Crystal record: Lu2FeGa3 (P63/mmc)

The starting structure is that of Lu2CoGa3 (P63/mmc), with Co replaced by Fe.

Method
VASP relaxed the atoms and the lattice in PBE, with PBE PAW potentials (Fe_pv, Ga_d, Lu_3), a 520 eV cutoff, Gaussian smearing of 0.1 eV and 4×4×4 k-points along the computed cell's own vectors. The spins are collinear and spin–orbit coupling is left out, so no moment has an orbital part. An atom's moment is the part within a sphere round it, so the atoms' moments needn't add up to the cell's. In a test, such moments on V to Ni lay typically 0.2 to 0.4 μB from measured ordered moments. In a test, a search of spin orders like the one below ended with antiparallel spins for three in four known antiferromagnets, and with parallel ones for seven in eight ferromagnets.

Computing times, on virtual CPUs of a shared server
Method | k-points | Work | Runs | Total CPU time
PBE (VASP) | 4×4×4 | 1 cell of 24 atoms, relaxed | 10 | 10 h
A total includes any relaxation, mostly from another method's geometry, and further runs for band edges, spin states, other properties or references, whose cells and meshes can differ.

The PBE formation energy is against the pure elements, each relaxed by the same method, and has no fitted corrections. In a test on known compounds, such values lay typically 0.05 eV per atom from measured enthalpies, and over 0.18 in one case of ten. It doesn't show whether the crystal is stable against other compounds.

Structure
The crystal is hexagonal (P63/mmc). Its 24-atom cell in POSCAR format:
Lu2FeGa3
1.0
8.7586 0 0
-4.3793 7.5851 0
0 0 6.7004
Fe Ga Lu
4 12 8
Direct
0.6667 0.3333 0.5719
0.6667 0.3333 0.9281
0.3333 0.6667 0.4281
0.3333 0.6667 0.0719
0.3417 0.1708 0.5452
0.8292 0.6583 0.9548
0.8292 0.1708 0.9548
0.8292 0.1708 0.5452
0.8292 0.6583 0.5452
0.6583 0.8292 0.4548
0.1708 0.3417 0.4548
0.1708 0.8292 0.4548
0.3417 0.1708 0.9548
0.1708 0.8292 0.0452
0.6583 0.8292 0.0452
0.1708 0.3417 0.0452
0 0 0.75
0 0 0.25
0.0526 0.5263 0.75
0.4737 0.9474 0.75
0.4737 0.5263 0.75
0.9474 0.4737 0.25
0.5263 0.0526 0.25
0.5263 0.4737 0.25

Spin moments in μB, in the same order of atoms:
PBE: 1.90 1.90 −1.90 −1.90 −0.01 −0.01 −0.01 −0.01 −0.01 0.01 0.01 0.01 −0.01 0.01 0.01 0.01 −0.03 0.03 0.04 0.04 0.04 −0.04 −0.04 −0.04

Results
Net spin moment of the 24-atom cell: PBE gives 0.00 μB
Formation energy: PBE gives −0.504 eV/atom
Volume: PBE gives 18.55 Å³ per atom

In PBE the state given has antiparallel spins that cancel, and no gap or one of under 0.1 eV. Its spins started with sizes of 3 μB on Fe. The crystal was first relaxed from a start with parallel spins, and two other patterns of signs were then tried at that geometry. The lower lay 1 meV per atom of Fe below the first state, so it was relaxed in its turn and is the one given. The first had parallel spins, with a net moment of 6.05 μB for this cell. So small a difference leaves the true order open. The relaxation kept the symmetry of the atoms and their starting spins. Any distortions of under 0.02 Å were then averaged out.